Crystal record: AlGaS5 (I-4)

This crystal was modelled from Ga2Te5 (I4/m) by replacing 50% of the Ga by Al in an ordered pattern, then replacing Te by S.

How was it computed?
We optimised the atoms and lattice with plane-wave r2SCAN in our DFT code, keeping the symmetry. For comparison we relaxed it with the hybrid HSE06 (our DFT code) and PBEsol (our DFT code).

Computing times, on virtual CPUs of a shared AMD EPYC server
Method | k-points | One run
r2SCAN (our DFT code) | 5×5×5 | 26 s on 1 CPU
PBEsol (our DFT code) | 5×5×5 | 18 s on 1 CPU
TM (VASP) | 5×5×5 | not given
DD-PBE0 (our DFT code) | 3×3×3 | 27 s on 1 CPU
HSE06 (our DFT code) | 3×3×3 | 35 s on 1 CPU
One run is the wall time to compute the 7-atom cell from scratch, at fixed geometry with those k-points, plus any analysis of its bands, orbitals and charges, which differs between methods. One run of DD-PBE0 (our DFT code) leaves out the run for its permittivity. Semilocal runs correct the energies, forces and stresses of HSE06 (our DFT code) for a coarse k-mesh, and a single run's time leaves them out.

A machine-learned potential finds that this structure, once disturbed, distorts and gains at least 14 meV per atom. The formation energy's elemental references include the S8 molecule. The HSE06 k-mesh is coarse, which can put its gap about 0.05 eV off.

Where are the atoms?
data_AlGaS5
_symmetry_space_group_name_H-M 'I-4'
_symmetry_Int_Tables_number 82
_cell_length_a 6.943
_cell_length_b 6.943
_cell_length_c 6.156
_cell_angle_alpha 90
_cell_angle_beta 90
_cell_angle_gamma 90
loop_
_atom_site_label
_atom_site_fract_x
_atom_site_fract_y
_atom_site_fract_z
Al1 0 0.5 0.25
Ga1 0.5 0 0.25
S1 0 0 0
S2 0.1569 0.3133 0.0016

What is known of its stability?
At 0 K, r2SCAN finds it unstable, with imaginary vibration at the zone centre (down to 70i cm⁻¹), though PBEsol finds no imaginary vibration at the zone centre.

What does the calculation predict?
Property | r2SCAN | HSE06 | PBEsol
Band gap (eV) | 2.27 | 2.84 | 2.03
Formation energy (eV/atom) | −0.593 | −0.517 | −0.532
Volume per atom (Å³) | 21.20 | 21.34 | 20.06
Mean static permittivity | n/a | n/a | 34.1
Bulk modulus (GPa) | n/a | n/a | 30
Harmonic-mean electron mass (m_e) | 0.682 | 0.595 | n/a

In r2SCAN the gap is indirect; the valence edge is mainly S p; the conduction edge is mainly S p. In VASP, PBEsol gives a mean static permittivity of 39.8 (while in our DFT code it gives 34.1).